Relaxed structures: WMoSeTe3

Shear strain was applied to WMoSeTe3 between [11-20] and [1-100]. The strain is the decrease of the right angle between them, in hundredths of a radian. Only the atoms relaxed in the strained cells.

WMoSeTe3 (P3m1), +0.75% shear strain between [11-20] and [1-100], relaxed in rev-vdW-DF2 (VASP):
6
Lattice="1.7484 3.0153 0 1.7258 -3.0023 0 0 0 -13.8421" pbc="T T T"
Te 1.746 1.009 -12.158
Mo 1.734 -0.997 -10.322
Te 1.746 1.009 -8.482
Se 1.729 -0.996 -5.216
W 1.74 1.01 -3.604
Te 1.729 -0.996 -1.744

WMoSeTe3 (P3m1), +1.5% shear strain between [11-20] and [1-100], relaxed in rev-vdW-DF2 (VASP):
6
Lattice="1.7597 3.0218 0 1.7145 -2.9957 0 0 0 -13.8421" pbc="T T T"
Te 1.754 1.016 -12.158
Mo 1.731 -0.99 -10.322
Te 1.754 1.016 -8.482
Se 1.721 -0.99 -5.216
W 1.742 1.016 -3.604
Te 1.721 -0.99 -1.744

WMoSeTe3 (P3m1), +2.25% shear strain between [11-20] and [1-100], relaxed in rev-vdW-DF2 (VASP):
6
Lattice="1.771 3.0283 0 1.7033 -2.9892 0 0 0 -13.8421" pbc="T T T"
Te 1.761 1.022 -12.158
Mo 1.727 -0.983 -10.322
Te 1.761 1.022 -8.482
Se 1.714 -0.983 -5.216
W 1.747 1.022 -3.604
Te 1.714 -0.983 -1.745
